Relaxed structures: HfTiMo2Si4

One point defect at a time was put into HfTiMo2Si4: Mo-on-Ti antisite; Ti-on-Mo antisite; B interstitial. The perfect cell has 32 atoms. Its lattice was held, and the atoms relaxed.

A neutral Mo-on-Ti antisite in HfTiMo2Si4 (C2/m), 32-atom cell, relaxed in r2SCAN:
{"group": "P-1", "cell": {"a": 7.702, "b": 8.152, "c": 8.679, "alpha": 103.58, "beta": 101.81, "gamma": 105.34}, "sites": [["Hf", "2i", 0.2467, 0.3696, 0.2525], ["Hf", "2i", 0.2475, 0.8802, 0.2508], ["Mo", "1a", 0, 0, 0], ["Mo", "2i", 0.1622, 0.6905, 0.5981], ["Mo", "2i", 0.1646, 0.1897, 0.597], ["Mo", "2i", 0.3344, 0.5583, 0.9026], ["Mo", "2i", 0.3482, 0.062, 0.8983], ["Si", "2i", 0.0029, 0.4254, 0.7032], ["Si", "2i", 0.0117, 0.9294, 0.7038], ["Si", "2i", 0.1411, 0.254, 0.8921], ["Si", "2i", 0.1422, 0.7629, 0.8929], ["Si", "2i", 0.3605, 0.4923, 0.6125], ["Si", "2i", 0.3652, 0.9942, 0.6082], ["Si", "2i", 0.4957, 0.8226, 0.7976], ["Si", "2i", 0.4999, 0.3242, 0.7964], ["Ti", "1c", 0, 0.5, 0], ["Ti", "2i", 0.4959, 0.7454, 0.4993]]}

A neutral Mo-on-Ti antisite in HfTiMo2Si4 (C2/m), 32-atom cell, relaxed in PBEsol:
{"group": "P-1", "cell": {"a": 7.613, "b": 8.149, "c": 8.663, "alpha": 103.6, "beta": 101.89, "gamma": 105.52}, "sites": [["Hf", "2i", 0.2466, 0.3707, 0.253], ["Hf", "2i", 0.2468, 0.8792, 0.2523], ["Mo", "1a", 0, 0, 0], ["Mo", "2i", 0.1593, 0.6902, 0.5988], ["Mo", "2i", 0.1615, 0.1891, 0.5979], ["Mo", "2i", 0.3383, 0.5592, 0.9022], ["Mo", "2i", 0.3503, 0.0625, 0.8982], ["Si", "2i", 0.0016, 0.4254, 0.7032], ["Si", "2i", 0.0092, 0.9287, 0.7039], ["Si", "2i", 0.1445, 0.2563, 0.8964], ["Si", "2i", 0.146, 0.7645, 0.8973], ["Si", "2i", 0.3571, 0.4906, 0.6089], ["Si", "2i", 0.3625, 0.9929, 0.6056], ["Si", "2i", 0.4976, 0.6751, 0.2038], ["Si", "2i", 0.499, 0.8235, 0.7975], ["Ti", "1c", 0, 0.5, 0], ["Ti", "2i", 0.4962, 0.7454, 0.4995]]}

A neutral Ti-on-Mo antisite in HfTiMo2Si4 (C2/m), 32-atom cell, relaxed in r2SCAN:
32
Lattice="6.453 2.0379 -3.6789 0 -8.1518 0 -6.0913 2.0379 -5.8367" pbc="T T T"
Ti 0.365 -4.074 -9.511
Si 2.175 -0.003 -7.774
Hf 0.204 -2.058 -7.183
Hf 0.221 2.059 -7.174
Mo -3.319 -2.042 -6.492
Si -1.662 0.003 -6.474
Mo -3.305 2.044 -6.496
Si -1.658 -4.078 -6.441
Si -4.508 -4.086 -5.698
Si -4.521 0.011 -5.691
Mo 2.951 -4.092 -5.417
Si 4.617 -2.043 -5.395
Mo 2.975 0.017 -5.423
Si 4.62 2.044 -5.403
Si -1.352 -6.117 -4.892
Si -1.397 -2.034 -4.884
Ti 0.188 -4.045 -4.755
Ti 0.192 -0.031 -4.791
Si 1.788 -2.035 -4.641
Si 1.72 2.034 -4.627
Si -4.268 -6.11 -4.104
Mo -2.583 -4.083 -4.073
Mo -2.575 0.008 -4.078
Si 4.929 -4.084 -3.851
Si 4.936 0.007 -3.843
Si 1.973 -4.063 -3.015
Mo 3.711 -2.04 -3.002
Si 1.975 -0.014 -3.027
Ti 3.636 -6.114 -2.932
Hf 0.1 -6.115 -2.397
Hf 0.074 -2.038 -2.412
Ti 0.037 -4.078 -0.033

A neutral Ti-on-Mo antisite in HfTiMo2Si4 (C2/m), 32-atom cell, relaxed in PBEsol:
32
Lattice="6.3829 2.0372 -3.6144 0 -8.1489 0 -6.0782 2.0372 -5.8271" pbc="T T T"
Ti 0.3 -4.066 -9.437
Si 2.097 -0.001 -7.696
Hf 0.179 -2.064 -7.12
Hf 0.179 2.066 -7.113
Mo -3.306 -2.036 -6.47
Mo -3.294 2.036 -6.477
Si -1.671 -4.074 -6.409
Si -1.665 0.001 -6.442
Si -4.502 -4.084 -5.73
Si -4.531 0.009 -5.706
Mo 2.923 -4.085 -5.375
Mo 2.949 0.011 -5.377
Si 4.57 -2.042 -5.337
Si 4.562 2.043 -5.337
Si -1.381 -6.116 -4.823
Si -1.41 -2.032 -4.82
Ti 0.167 -0.023 -4.752
Ti 0.155 -4.052 -4.708
Si 1.741 -2.035 -4.633
Si 1.694 2.034 -4.626
Si -4.269 -6.11 -4.099
Mo -2.619 -4.078 -4.05
Mo -2.609 0.005 -4.052
Si 4.853 -4.082 -3.749
Si 4.87 0.006 -3.743
Si 1.939 -4.06 -2.976
Mo 3.638 -2.037 -2.954
Si 1.942 -0.015 -2.99
Ti 3.573 -6.114 -2.887
Hf 0.085 -6.118 -2.376
Hf 0.071 -2.032 -2.385
Ti 0.028 -4.084 -0.028

A neutral B interstitial in HfTiMo2Si4 (C2/m), 32-atom cell, relaxed in r2SCAN:
33
Lattice="6.453 2.0379 -3.6789 0 -8.1518 0 -6.0913 2.0379 -5.8367" pbc="T T T"
Ti 0.282 -4.074 -9.344
Hf 0.267 -1.77 -7.115
Hf 0.339 1.78 -7.104
B 0.468 -4.066 -6.986
Si -1.564 -4.088 -6.6
Mo -3.256 -2.048 -6.534
Mo -3.355 2.043 -6.481
Si -1.723 0.024 -6.435
Si -4.525 -4.052 -5.705
Si -4.537 -0.025 -5.73
Mo 2.841 -4.068 -5.413
Si 4.616 -2.051 -5.434
Mo 2.939 -0.014 -5.444
Si 4.611 2.052 -5.366
Si -1.392 -6.156 -4.872
Si -1.363 -1.994 -4.875
Ti 0.154 -4.094 -4.719
Ti 0.141 0.01 -4.678
Si 1.71 -2.013 -4.566
Si 1.719 2.004 -4.612
Mo -2.52 -4.071 -4.167
Si -4.176 -2.062 -4.178
Si -4.137 -6.099 -4.13
Mo -2.639 -0.007 -4.047
Si 4.866 -4.068 -3.855
Si 4.862 -0.005 -3.81
Mo 3.603 -6.099 -3.044
Si 1.975 -4.048 -3.012
Mo 3.7 -2.049 -3.013
Si 2.034 -0.027 -3.032
Hf 0.048 -1.998 -2.354
Hf 0.168 -6.157 -2.322
Ti 0.017 -4.076 -0.066

A neutral B interstitial in HfTiMo2Si4 (C2/m), 32-atom cell, relaxed in PBEsol:
33
Lattice="6.3829 2.0372 -3.6144 0 -8.1489 0 -6.0782 2.0372 -5.8271" pbc="T T T"
Ti 0.229 -4.074 -9.265
Hf 0.239 -1.772 -7.056
Hf 0.275 1.775 -7.059
B 0.401 -4.07 -6.944
Si -1.606 -4.089 -6.559
Mo -3.25 -2.047 -6.515
Mo -3.338 2.042 -6.462
Si -1.736 0.017 -6.393
Si -4.524 -4.055 -5.726
Si -4.534 -0.021 -5.737
Mo 2.847 -4.068 -5.361
Mo 2.908 -0.009 -5.394
Si 4.563 2.047 -5.297
Si -1.399 -6.151 -4.812
Si -1.383 -1.994 -4.813
Ti 0.128 -4.08 -4.7
Si 1.68 -2.016 -4.559
Ti 0.116 0.005 -4.645
Si 1.675 2.013 -4.606
Si -4.177 -2.056 -4.169
Si -4.137 -6.094 -4.119
Mo -2.548 -4.069 -4.135
Mo -2.657 -0.004 -4.015
Si 4.81 -4.068 -3.742
Si 4.808 -0.006 -3.718
Mo 3.531 -6.102 -2.993
Si 1.93 -4.051 -2.979
Mo 3.63 -2.045 -2.951
Si 1.982 -0.025 -2.992
Hf 0.116 -6.153 -2.319
Hf 0.053 -1.998 -2.332
Si -1.821 -4.082 -1.75
Ti 0.026 -4.077 -0.072
